Relaxed structures: PdAu2Sn4

In PdAu2Sn4, a fraction x of the Sn atoms was replaced by In. Every composition used one cell of 14 atoms with 8 of these sites, and the atoms and the lattice relaxed.

PdAu2Sn4 (P-1), relaxed in PBEsol (VASP):
{"group": "P-1", "cell": {"a": 4.175, "b": 6.761, "c": 6.84, "alpha": 119.14, "beta": 90.22, "gamma": 107.78}, "sites": [["Au", "2i", 0.2582, 0.5147, 0.2742], ["Pd", "1a", 0, 0, 0], ["Sn", "2i", 0.1029, 0.2085, 0.4588], ["Sn", "2i", 0.3782, 0.7551, 0.04]]}

PdAu2In4 (P-1), relaxed in PBEsol (VASP):
{"group": "P-1", "cell": {"a": 3.65, "b": 6.695, "c": 7.137, "alpha": 117.08, "beta": 104.44, "gamma": 90.86}, "sites": [["Au", "2i", 0.244, 0.2764, 0.4773], ["In", "2i", 0.0874, 0.4618, 0.1927], ["In", "2i", 0.3795, 0.0819, 0.7536], ["Pd", "1a", 0, 0, 0]]}
